Relaxed structures: TiIrO4

One point defect at a time was put into TiIrO4: Ti vacancy; Ti-on-Ir antisite; N interstitial. The perfect cell has 24 atoms. Its lattice was held, and the atoms relaxed.

A neutral N interstitial in TiIrO4 (Cmmm), 24-atom cell, relaxed in PBEsol (VASP):
25
Lattice="6.4158 0 0 0 -6.454 0 -3.2079 3.227 -6.1303" pbc="T T T"
O 3.039 -1.25 -6.06
O 2.994 1.271 -6.066
O 0.101 -1.948 -6.042
Ti -0.013 0.029 -5.997
O 0.148 1.997 -6.045
O -1.987 -3.32 -5.468
O -1.304 0.04 -4.616
O 2.221 -3.19 -4.518
O 1.192 0.005 -4.545
Ir 3.139 0.022 -4.535
Ir 0.216 -3.198 -4.439
N -1.637 -3.228 -4.279
O 3.089 -1.235 -3.01
Ti 0.021 0.023 -3.036
O 3.067 1.287 -3.015
O 0.187 -4.474 -2.925
O 0.153 -1.928 -2.921
Ti 3.099 -3.202 -2.817
O 5.014 0.036 -1.77
O 4.431 -3.22 -1.519
O 1.112 0.029 -1.542
Ir 3.091 0.026 -1.473
Ir -0.033 -3.208 -1.427
O 1.926 -3.192 -1.343
Ti 5.96 0.034 -0.153
